Crystal record: Cd3Zn4Se7 (R3m)

This crystal was derived from Cd3Zn4Te7 (R3m; itself made from ZnTe by substitution) by replacing Te by Se.

The geometry is from r2SCAN (our DFT code, 500 eV cutoff) under symmetry constraints. Single-point runs followed with the hybrid HSE06 (our DFT code).

Computing times, on virtual CPUs of a shared AMD EPYC server
Method | k-points | One run
r2SCAN (our DFT code) | 7×7×7 | 3.1 min on 4 CPUs
HSE06 (our DFT code) | 4×4×4 | 2.2 min on 6 CPUs
DD-r2SCANH (our DFT code) | 4×4×4 | 87 s on 8 CPUs
One run is the wall time to compute the 14-atom cell from scratch, at fixed geometry with those k-points, plus any analysis of its bands, orbitals and charges, which differs between methods. One run of DD-r2SCANH (our DFT code) leaves out the run for its permittivity.

For the thermal conductivity, force constants were fitted to randomly displaced supercells, with k-meshes of their own, for the phonons' Boltzmann equation with three-phonon, four-phonon and isotope scattering. The crystal is perfect, ordered and at its 0 K volume, and conduction and scattering by electrons are left out. With r2SCAN or PBEsol, half of about 90 measured crystals came within a fifth and nine in ten within a factor of 2, not counting the softest and most anharmonic, for which no value is given. Heat that tunnels between modes is added, by Wigner's formula. Where no program gave Born charges under r2SCAN, PBEsol's were used, which in eleven tests changed a value by up to 4%. A random alloy can conduct several times less than an ordered one, and tens of times less if its masses differ widely. A learned potential lacks long-range dipole forces, and is typically 10 to 25% from DFT.

Band gap (eV): r2SCAN gives 1.21, HSE06 gives 1.71
Formation energy (eV/atom): r2SCAN gives −0.785
Volume per atom (Å³): r2SCAN gives 25.25
Mean lattice thermal conductivity at 300 K (W/(m K)): r2SCAN gives 4.89

In r2SCAN the gap is direct; the valence edge is mainly Se p; the conduction edge is mainly Zn s and Se s. Local-orbital LDA in the program CP2K disagrees on the band gap, giving 0.55 eV. PBEsol in our DFT code disagrees on the band gap, giving 0.63 eV.

At 0 K, r2SCAN finds no imaginary vibration at the zone centre.

data_Cd3Zn4Se7
_symmetry_space_group_name_H-M 'R3m'
_symmetry_Int_Tables_number 160
_cell_length_a 4.133
_cell_length_b 4.133
_cell_length_c 71.71
_cell_angle_alpha 90
_cell_angle_beta 90
_cell_angle_gamma 120
loop_
_atom_site_label
_atom_site_fract_x
_atom_site_fract_y
_atom_site_fract_z
Zn1 0 0 0.3548
Zn2 0 0 0.5025
Zn3 0 0 0.2138
Zn4 0 0 0.6434
Cd1 0 0 0.0689
Cd2 0 0 0.7871
Cd3 0 0 0.928
Se1 0 0 0.032
Se2 0 0 0.7504
Se3 0 0 0.4684
Se4 0 0 0.1796
Se5 0 0 0.8911
Se6 0 0 0.6093
Se7 0 0 0.3206